Orthorhombic Dy2Co3Sn2Si3 from first principles

The starting structure is that of Eu2Pt3Si5 (Ibam), with Eu replaced by Dy, Pt replaced by Co, and the Si on one of its sites replaced by Sn.

VASP relaxed the atoms and the lattice in PBE, with PBE PAW potentials (Si, Co, Sn_d, Dy_3), a 520 eV cutoff, Gaussian smearing of 0.1 eV and 5×5×5 k-points along the computed cell's own vectors. The spins are collinear and spin–orbit coupling is left out, so no moment has an orbital part. An atom's moment is the part within a sphere round it, so the atoms' moments needn't add up to the cell's. In a test, a search of spin orders like the one below ended with antiparallel spins for three in four known antiferromagnets, and with parallel ones for seven in eight ferromagnets.

Computing times, on virtual CPUs of a shared server
Method | k-points | Work | Runs | Total CPU time
PBE (VASP) | 5×5×5 | 1 cell of 20 atoms, relaxed | 4 | 4.3 h
A total includes any relaxation, mostly from another method's geometry, and further runs for band edges, spin states, other properties or references, whose cells and meshes can differ.

A machine-learned potential finds that the relaxed structure, once disturbed, distorts and gains about 39 meV per atom or more. The 4f electrons of Dy are frozen in the core, as in Dy³⁺, so no computed moment includes theirs. By Hund's rules the free ion has 10 μB, from spin and orbit together, and a crystal's field can lower that. The PBE formation energy is against the pure elements, each relaxed by the same method, and has no fitted corrections. In a test on known compounds, such values lay typically 0.05 eV per atom from measured enthalpies, and over 0.18 in one case of ten. It doesn't show whether the crystal is stable against other compounds.

Net spin moment of the 20-atom cell, without the 4f electrons of Dy: PBE gives 0.83 μB
Formation energy: PBE gives −0.502 eV/atom
Volume: PBE gives 16.91 Å³ per atom

In PBE the state given has parallel spins, and no gap or one of under 0.1 eV. Its spins started with sizes of 2.5 μB on Co. The crystal was first relaxed from a start with parallel spins, and one other pattern of signs was then tried at that geometry. The first state is the one given. The other had no atom with a moment of 0.1 μB or more, with a net moment of 0.00 μB for this cell, and lay 5 meV per atom of Co above it. So small a difference leaves the true order open. The relaxation kept the symmetry of the atoms and their starting spins. Any distortions of under 0.02 Å were then averaged out.

The crystal is orthorhombic, Ibam (No. 72), with a = 9.868 Å, b = 12.133 Å, c = 5.651 Å. These and the sites are of the conventional cell, and the computed one has 20 atoms.

Element | Site | Position | Spin moment in PBE, without the 4f electrons of Dy (μB)
Si | 4a | 0, 0, 1/4 | 0.00
Si | 8g | 0, 0.2867, 1/4 | 0.00
Co | 4b | 0, 1/2, 1/4 | 0.40
Co | 8j | 0.4300, 0.3562, 0 | 0.02
Sn | 8j | 0.1841, 0.4123, 0 | 0.00
Dy | 8j | 0.2250, 0.1525, 0 | 0.00